Relaxed structures: PdTe2

Shear strain was applied to PdTe2 between [1-100] and [0001]. The strain is the decrease of the right angle between them, in hundredths of a radian. Only the atoms relaxed in the strained cells.

PdTe2 (P-3m1), +1.12% shear strain between [1-100] and [0001], relaxed in PBEsol (VASP):
{"group": "C2/m", "cell": {"a": 6.989, "b": 4.035, "c": 5.088, "beta": 90.64}, "sites": [["Pd", "2a", 0, 0, 0], ["Te", "4i", 0.1699, 0.5, 0.2671]]}

PdTe2 (P-3m1), +2.25% shear strain between [1-100] and [0001], relaxed in PBEsol (VASP):
{"group": "C2/m", "cell": {"a": 6.989, "b": 4.035, "c": 5.088, "beta": 91.29}, "sites": [["Pd", "2a", 0, 0, 0], ["Te", "4i", 0.1727, 0.5, 0.2672]]}

PdTe2 (P-3m1), +3.38% shear strain between [1-100] and [0001], relaxed in PBEsol (VASP):
{"group": "C2/m", "cell": {"a": 6.99, "b": 4.035, "c": 5.089, "beta": 91.94}, "sites": [["Pd", "2a", 0, 0, 0], ["Te", "4i", 0.1753, 0.5, 0.2669]]}
